Relaxed structures: CdHgZn2S3Se

In CdHgZn2S3Se, every Cd atom was replaced by Be, Mg or Pb. Each began in the structure of CdHgZn2S3Se, and the atoms and the lattice relaxed within its symmetry.

CdHgZn2S3Se (Cm), relaxed in r2SCAN+rVV10:
{"group": "Cm", "cell": {"a": 14.856, "b": 3.997, "c": 6.982, "beta": 117.58}, "sites": [["Cd", "2a", 0.4951, 0, 0.8279], ["Hg", "2a", 0.2563, 0, 0.9253], ["S", "2a", 0.1863, 0.5, 0.037], ["S", "2a", 0.4292, 0.5, 0.5777], ["S", "2a", 0.4482, 0, 0.1347], ["Se", "2a", 0.1857, 0, 0.5046], ["Zn", "2a", 0.2512, 0.5, 0.4071], ["Zn", "2a", 0.4979, 0.5, 0.3358]]}

BeHgZn2S3Se (Cm), relaxed in PBEsol:
{"group": "Cm", "cell": {"a": 14.238, "b": 3.823, "c": 6.608, "beta": 117.01}, "sites": [["Be", "2a", 0.0026, 0.5, 0.8401], ["Hg", "2a", 0.2488, 0.5, 0.4282], ["S", "2a", 0.0536, 0.5, 0.2029], ["S", "2a", 0.0542, 0, 0.7335], ["S", "2a", 0.3362, 0, 0.691], ["Se", "2a", 0.3136, 0.5, 0.1253], ["Zn", "2a", 0.0028, 0, 0.3349], ["Zn", "2a", 0.2383, 0, 0.894]]}

BeHgZn2S3Se (Cm), relaxed in r2SCAN:
{"group": "Cm", "cell": {"a": 14.332, "b": 3.848, "c": 6.656, "beta": 116.91}, "sites": [["Be", "2a", 0.0022, 0.5, 0.84], ["Hg", "2a", 0.2479, 0.5, 0.4279], ["S", "2a", 0.053, 0.5, 0.2022], ["S", "2a", 0.0553, 0, 0.7335], ["S", "2a", 0.3365, 0, 0.6904], ["Se", "2a", 0.3135, 0.5, 0.126], ["Zn", "2a", 0.0022, 0, 0.3346], ["Zn", "2a", 0.2395, 0, 0.8954]]}

BeHgZn2S3Se (Cm), relaxed in r2SCAN+rVV10:
{"group": "Cm", "cell": {"a": 14.281, "b": 3.826, "c": 6.622, "beta": 116.8}, "sites": [["Be", "2a", 0.0028, 0.5, 0.8393], ["Hg", "2a", 0.2468, 0.5, 0.4285], ["S", "2a", 0.0528, 0.5, 0.2017], ["S", "2a", 0.0556, 0, 0.7333], ["S", "2a", 0.3371, 0, 0.6907], ["Se", "2a", 0.3134, 0.5, 0.1269], ["Zn", "2a", 0.0019, 0, 0.3347], ["Zn", "2a", 0.2396, 0, 0.895]]}

MgHgZn2S3Se (Cm), relaxed in PBEsol:
{"group": "Cm", "cell": {"a": 14.678, "b": 3.971, "c": 6.914, "beta": 117.76}, "sites": [["Hg", "2a", 0.2547, 0, 0.9284], ["Mg", "2a", 0.4935, 0, 0.8251], ["S", "2a", 0.1816, 0.5, 0.0337], ["S", "2a", 0.4335, 0.5, 0.5872], ["S", "2a", 0.4483, 0, 0.1277], ["Se", "2a", 0.187, 0, 0.5055], ["Zn", "2a", 0.2536, 0.5, 0.4085], ["Zn", "2a", 0.4977, 0.5, 0.3339]]}

MgHgZn2S3Se (Cm), relaxed in r2SCAN:
{"group": "Cm", "cell": {"a": 14.791, "b": 3.991, "c": 6.948, "beta": 117.82}, "sites": [["Hg", "2a", 0.245, 0.5, 0.0716], ["Mg", "2a", 0.0061, 0.5, 0.1746], ["S", "2a", 0.0515, 0.5, 0.8734], ["S", "2a", 0.0663, 0, 0.4112], ["S", "2a", 0.3192, 0, 0.9668], ["Se", "2a", 0.3131, 0.5, 0.4951], ["Zn", "2a", 0.0022, 0, 0.6657], ["Zn", "2a", 0.2465, 0, 0.5915]]}

MgHgZn2S3Se (Cm), relaxed in r2SCAN+rVV10:
{"group": "Cm", "cell": {"a": 14.734, "b": 3.972, "c": 6.919, "beta": 117.78}, "sites": [["Hg", "2a", 0.2555, 0, 0.9292], ["Mg", "2a", 0.4937, 0, 0.8249], ["S", "2a", 0.1805, 0.5, 0.0329], ["S", "2a", 0.4335, 0.5, 0.5882], ["S", "2a", 0.4487, 0, 0.1268], ["Se", "2a", 0.1868, 0, 0.5052], ["Zn", "2a", 0.2534, 0.5, 0.4084], ["Zn", "2a", 0.498, 0.5, 0.3345]]}

HgPbZn2S3Se (Cm), relaxed in PBEsol:
{"group": "Cm", "cell": {"a": 14.96, "b": 3.984, "c": 7.989, "beta": 121.37}, "sites": [["Hg", "2a", 0.2771, 0, 0.0464], ["Pb", "2a", 0.4501, 0, 0.7692], ["S", "2a", 0.173, 0.5, 0.0311], ["S", "2a", 0.4285, 0.5, 0.5177], ["S", "2a", 0.4611, 0, 0.1616], ["Se", "2a", 0.2057, 0, 0.5099], ["Zn", "2a", 0.0151, 0, 0.3439], ["Zn", "2a", 0.2394, 0.5, 0.3701]]}

HgPbZn2S3Se (Cm), relaxed in r2SCAN:
{"group": "Cm", "cell": {"a": 15.106, "b": 4.007, "c": 8.08, "beta": 121.42}, "sites": [["Hg", "2a", 0.2224, 0.5, 0.9526], ["Pb", "2a", 0.0493, 0.5, 0.2315], ["S", "2a", 0.0393, 0.5, 0.8371], ["S", "2a", 0.0711, 0, 0.4814], ["S", "2a", 0.3268, 0, 0.9678], ["Se", "2a", 0.2951, 0.5, 0.4935], ["Zn", "2a", 0.261, 0, 0.6306], ["Zn", "2a", 0.4849, 0.5, 0.6555]]}

HgPbZn2S3Se (Cm), relaxed in r2SCAN+rVV10:
{"group": "Cm", "cell": {"a": 15.061, "b": 3.98, "c": 7.944, "beta": 121.44}, "sites": [["Hg", "2a", 0.2229, 0.5, 0.9619], ["Pb", "2a", 0.0482, 0.5, 0.2285], ["S", "2a", 0.0385, 0.5, 0.8376], ["S", "2a", 0.0731, 0, 0.4847], ["S", "2a", 0.3271, 0, 0.9709], ["Se", "2a", 0.2946, 0.5, 0.4843], ["Zn", "2a", 0.2615, 0, 0.6285], ["Zn", "2a", 0.4841, 0.5, 0.6536]]}

HgPbZn2S3Se (Cm), held on the lattice of CdHgZn2S3Se, relaxed in HSE06:
{"group": "Cm", "cell": {"a": 14.979, "b": 4.042, "c": 7.031, "beta": 117.78}, "sites": [["Hg", "2a", 0.2329, 0.5, 0.0731], ["Pb", "2a", 0.0068, 0.5, 0.1694], ["S", "2a", 0.0486, 0.5, 0.8265], ["S", "2a", 0.0866, 0, 0.4528], ["S", "2a", 0.3011, 0, 0.9716], ["Se", "2a", 0.3144, 0.5, 0.4948], ["Zn", "2a", 0.2601, 0, 0.6146], ["Zn", "2a", 0.4995, 0.5, 0.6472]]}

HgPbZn2S3Se (Cm), held on the lattice of CdHgZn2S3Se, relaxed in PBEsol:
{"group": "Cm", "cell": {"a": 14.821, "b": 3.992, "c": 6.956, "beta": 117.7}, "sites": [["Hg", "2a", 0.272, 0, 0.9272], ["Pb", "2a", 0.4929, 0, 0.8314], ["S", "2a", 0.1989, 0.5, 0.0225], ["S", "2a", 0.4091, 0.5, 0.545], ["S", "2a", 0.4555, 0, 0.182], ["Se", "2a", 0.1849, 0, 0.5036], ["Zn", "2a", 0.0011, 0, 0.3619], ["Zn", "2a", 0.2356, 0.5, 0.3764]]}

HgPbZn2S3Se (Cm), held on the lattice of CdHgZn2S3Se, relaxed in r2SCAN:
{"group": "Cm", "cell": {"a": 14.924, "b": 4.019, "c": 7.015, "beta": 117.64}, "sites": [["Hg", "2a", 0.2313, 0.5, 0.0852], ["Pb", "2a", 0.0038, 0.5, 0.1605], ["S", "2a", 0.0485, 0.5, 0.82], ["S", "2a", 0.0879, 0, 0.4466], ["S", "2a", 0.2983, 0, 0.9723], ["Se", "2a", 0.3175, 0.5, 0.504], ["Zn", "2a", 0.0019, 0, 0.6421], ["Zn", "2a", 0.2607, 0, 0.6194]]}

HgPbZn2S3Se (Cm), held on the lattice of CdHgZn2S3Se, relaxed in r2SCAN+rVV10:
{"group": "Cm", "cell": {"a": 14.856, "b": 3.997, "c": 6.982, "beta": 117.58}, "sites": [["Hg", "2a", 0.2312, 0.5, 0.1004], ["Pb", "2a", 0.0001, 0.5, 0.147], ["S", "2a", 0.0517, 0.5, 0.8151], ["S", "2a", 0.0873, 0, 0.434], ["S", "2a", 0.295, 0, 0.9761], ["Se", "2a", 0.3205, 0.5, 0.5156], ["Zn", "2a", 0.0043, 0, 0.6373], ["Zn", "2a", 0.2598, 0, 0.6245]]}
